Relaxed structures: AgGaTe2

In AgGaTe2, a fraction x of the Ag atoms was replaced by Na. Every composition used one cell of 8 atoms with 2 of these sites, and the atoms and the lattice relaxed.

AgGaTe2 (I-42d), relaxed in SCAN (VASP):
{"group": "I-42d", "cell": {"a": 6.307, "c": 12.131}, "sites": [["Ag", "4a", 0, 0, 0], ["Ga", "4b", 0, 0, 0.5], ["Te", "8d", 0.2348, 0.75, 0.625]]}

AgGaTe2 (I-42d), relaxed in TPSSh (VASP):
{"group": "I-42d", "cell": {"a": 6.377, "c": 12.158}, "sites": [["Ag", "4a", 0, 0, 0], ["Ga", "4b", 0, 0, 0.5], ["Te", "8d", 0.2305, 0.75, 0.625]]}

AgGaTe2 (I-42d), relaxed in AM05 (SIESTA):
{"group": "I-42d", "cell": {"a": 6.343, "c": 12.261}, "sites": [["Ag", "4a", 0, 0, 0], ["Ga", "4b", 0, 0, 0.5], ["Te", "8d", 0.2351, 0.75, 0.625]]}

NaAgGa2Te4 (I-4), relaxed in optB88-vdW (VASP):
{"group": "I-4", "cell": {"a": 6.676, "c": 11.832}, "sites": [["Ag", "2a", 0, 0, 0], ["Ga", "2b", 0, 0, 0.5], ["Ga", "2d", 0, 0.5, 0.75], ["Na", "2c", 0, 0.5, 0.25], ["Te", "8g", 0.2186, 0.7398, 0.6204]]}

NaAgGa2Te4 (I-4), relaxed in SOGGA (VASP):
{"group": "I-4", "cell": {"a": 6.555, "c": 11.651}, "sites": [["Ag", "2a", 0, 0, 0], ["Ga", "2b", 0, 0, 0.5], ["Ga", "2d", 0, 0.5, 0.75], ["Na", "2c", 0, 0.5, 0.25], ["Te", "8g", 0.2184, 0.7365, 0.6185]]}

NaAgGa2Te4 (I-4), relaxed in SCAN (VASP):
{"group": "I-4", "cell": {"a": 6.6, "c": 11.767}, "sites": [["Ag", "2a", 0, 0, 0], ["Ga", "2b", 0, 0, 0.5], ["Ga", "2d", 0, 0.5, 0.75], ["Na", "2c", 0, 0.5, 0.25], ["Te", "8g", 0.2173, 0.7379, 0.6193]]}

NaAgGa2Te4 (I-4), relaxed in TPSSh (VASP):
{"group": "I-4", "cell": {"a": 6.683, "c": 11.734}, "sites": [["Ag", "2a", 0, 0, 0], ["Ga", "2b", 0, 0, 0.5], ["Ga", "2d", 0, 0.5, 0.75], ["Na", "2c", 0, 0.5, 0.25], ["Te", "8g", 0.213, 0.7384, 0.6192]]}

NaAgGa2Te4 (I-4), relaxed in AM05 (SIESTA):
{"group": "I-4", "cell": {"a": 6.63, "c": 11.903}, "sites": [["Ag", "2a", 0, 0, 0], ["Ga", "2b", 0, 0, 0.5], ["Ga", "2d", 0, 0.5, 0.75], ["Na", "2c", 0, 0.5, 0.25], ["Te", "8g", 0.2177, 0.738, 0.6192]]}

NaGaTe2 (I-42d), relaxed in HSE06 (our DFT code):
{"group": "I-42d", "cell": {"a": 7.102, "c": 10.849}, "sites": [["Ga", "4b", 0, 0, 0.5], ["Na", "4a", 0, 0, 0], ["Te", "8d", 0.1944, 0.75, 0.625]]}

NaGaTe2 (I-42d), relaxed in SCAN (VASP):
{"group": "I-42d", "cell": {"a": 7.166, "c": 10.456}, "sites": [["Ga", "4b", 0, 0, 0.5], ["Na", "4a", 0, 0, 0], ["Te", "8d", 0.1952, 0.75, 0.625]]}

NaGaTe2 (I-42d), relaxed in TPSSh (VASP):
{"group": "I-42d", "cell": {"a": 7.19, "c": 10.591}, "sites": [["Ga", "4b", 0, 0, 0.5], ["Na", "4a", 0, 0, 0], ["Te", "8d", 0.1929, 0.75, 0.625]]}

NaGaTe2 (I-42d), relaxed in AM05 (SIESTA):
{"group": "I-42d", "cell": {"a": 7.148, "c": 10.825}, "sites": [["Ga", "4b", 0, 0, 0.5], ["Na", "4a", 0, 0, 0], ["Te", "8d", 0.1954, 0.75, 0.625]]}
